Relaxed structures: V2Ni4Al3Ga3

In V2Ni4Al3Ga3, every V atom was replaced by Mo or Ta. Each began in the structure of V2Ni4Al3Ga3, and the atoms and the lattice relaxed within its symmetry.

V2Ni4Al3Ga3 (I4/mmm), relaxed in BEEF-vdW (VASP):
{"group": "I4/mmm", "cell": {"a": 3.897, "c": 20.472}, "sites": [["Al", "2a", 0, 0, 0], ["Al", "4e", 0, 0, 0.345], ["Ga", "2b", 0, 0, 0.5], ["Ga", "4e", 0, 0, 0.1581], ["Ni", "8g", 0, 0.5, 0.0778], ["V", "4d", 0, 0.5, 0.25]]}

V2Ni4Al3Ga3 (I4/mmm), relaxed in r2SCAN+rVV10 (our DFT code):
{"group": "I4/mmm", "cell": {"a": 3.841, "c": 20.178}, "sites": [["Al", "2a", 0, 0, 0], ["Al", "4e", 0, 0, 0.3461], ["Ga", "2b", 0, 0, 0.5], ["Ga", "4e", 0, 0, 0.157], ["Ni", "8g", 0, 0.5, 0.0773], ["V", "4d", 0, 0.5, 0.25]]}

Mo2Ni4Al3Ga3 (I4/mmm), relaxed in PBEsol (our DFT code):
{"group": "I4/mmm", "cell": {"a": 3.892, "c": 20.246}, "sites": [["Al", "2a", 0, 0, 0], ["Al", "4e", 0, 0, 0.3494], ["Ga", "2b", 0, 0, 0.5], ["Ga", "4e", 0, 0, 0.1525], ["Mo", "4d", 0, 0.5, 0.25], ["Ni", "8g", 0, 0.5, 0.0752]]}

Mo2Ni4Al3Ga3 (I4/mmm), relaxed in BEEF-vdW (VASP):
{"group": "I4/mmm", "cell": {"a": 3.948, "c": 20.544}, "sites": [["Al", "2a", 0, 0, 0], ["Al", "4e", 0, 0, 0.3489], ["Ga", "2b", 0, 0, 0.5], ["Ga", "4e", 0, 0, 0.1529], ["Mo", "4d", 0, 0.5, 0.25], ["Ni", "8g", 0, 0.5, 0.0755]]}

Mo2Ni4Al3Ga3 (I4/mmm), relaxed in r2SCAN+rVV10 (our DFT code):
{"group": "I4/mmm", "cell": {"a": 3.887, "c": 20.303}, "sites": [["Al", "2a", 0, 0, 0], ["Al", "4e", 0, 0, 0.3502], ["Ga", "2b", 0, 0, 0.5], ["Ga", "4e", 0, 0, 0.1517], ["Mo", "4d", 0, 0.5, 0.25], ["Ni", "8g", 0, 0.5, 0.0748]]}

Ta2Ni4Al3Ga3 (I4/mmm), relaxed in PBEsol (our DFT code):
{"group": "I4/mmm", "cell": {"a": 4.013, "c": 19.639}, "sites": [["Al", "2a", 0, 0, 0], ["Al", "4e", 0, 0, 0.3533], ["Ga", "2b", 0, 0, 0.5], ["Ga", "4e", 0, 0, 0.1491], ["Ni", "8g", 0, 0.5, 0.0745], ["Ta", "4d", 0, 0.5, 0.25]]}

Ta2Ni4Al3Ga3 (I4/mmm), relaxed in BEEF-vdW (VASP):
{"group": "I4/mmm", "cell": {"a": 4.073, "c": 19.882}, "sites": [["Al", "2a", 0, 0, 0], ["Al", "4e", 0, 0, 0.3526], ["Ga", "2b", 0, 0, 0.5], ["Ga", "4e", 0, 0, 0.1496], ["Ni", "8g", 0, 0.5, 0.0748], ["Ta", "4d", 0, 0.5, 0.25]]}

Ta2Ni4Al3Ga3 (I4/mmm), relaxed in r2SCAN+rVV10 (our DFT code):
{"group": "I4/mmm", "cell": {"a": 4.028, "c": 19.478}, "sites": [["Al", "2a", 0, 0, 0], ["Al", "4e", 0, 0, 0.3538], ["Ga", "2b", 0, 0, 0.5], ["Ga", "4e", 0, 0, 0.1485], ["Ni", "8g", 0, 0.5, 0.0743], ["Ta", "4d", 0, 0.5, 0.25]]}

Ta2Ni4Al3Ga3 (I4/mmm), relaxed in HSE06 (our DFT code):
{"group": "I4/mmm", "cell": {"a": 4.044, "c": 19.534}, "sites": [["Al", "2a", 0, 0, 0], ["Al", "4e", 0, 0, 0.3541], ["Ga", "2b", 0, 0, 0.5], ["Ga", "4e", 0, 0, 0.1486], ["Ni", "8g", 0, 0.5, 0.0748], ["Ta", "4d", 0, 0.5, 0.25]]}

Ta2Ni4Al3Ga3 (I4/mmm), held on the lattice of V2Ni4Al3Ga3, relaxed in r2SCAN (our DFT code):
{"group": "I4/mmm", "cell": {"a": 3.851, "c": 20.23}, "sites": [["Al", "2a", 0, 0, 0], ["Al", "4e", 0, 0, 0.3528], ["Ga", "2b", 0, 0, 0.5], ["Ga", "4e", 0, 0, 0.1497], ["Ni", "8g", 0, 0.5, 0.074], ["Ta", "4d", 0, 0.5, 0.25]]}

Ta2Ni4Al3Ga3 (I4/mmm), held on the lattice of V2Ni4Al3Ga3, relaxed in PBEsol (our DFT code):
{"group": "I4/mmm", "cell": {"a": 3.837, "c": 20.231}, "sites": [["Al", "2a", 0, 0, 0], ["Al", "4e", 0, 0, 0.3523], ["Ga", "2b", 0, 0, 0.5], ["Ga", "4e", 0, 0, 0.1501], ["Ni", "8g", 0, 0.5, 0.0741], ["Ta", "4d", 0, 0.5, 0.25]]}

Ta2Ni4Al3Ga3 (I4/mmm), held on the lattice of V2Ni4Al3Ga3, relaxed in BEEF-vdW (VASP):
{"group": "I4/mmm", "cell": {"a": 3.897, "c": 20.472}, "sites": [["Al", "2a", 0, 0, 0], ["Al", "4e", 0, 0, 0.3518], ["Ga", "2b", 0, 0, 0.5], ["Ga", "4e", 0, 0, 0.1505], ["Ni", "8g", 0, 0.5, 0.0744], ["Ta", "4d", 0, 0.5, 0.25]]}

Ta2Ni4Al3Ga3 (I4/mmm), held on the lattice of V2Ni4Al3Ga3, relaxed in r2SCAN+rVV10 (our DFT code):
{"group": "I4/mmm", "cell": {"a": 3.841, "c": 20.178}, "sites": [["Al", "2a", 0, 0, 0], ["Al", "4e", 0, 0, 0.3528], ["Ga", "2b", 0, 0, 0.5], ["Ga", "4e", 0, 0, 0.1497], ["Ni", "8g", 0, 0.5, 0.074], ["Ta", "4d", 0, 0.5, 0.25]]}
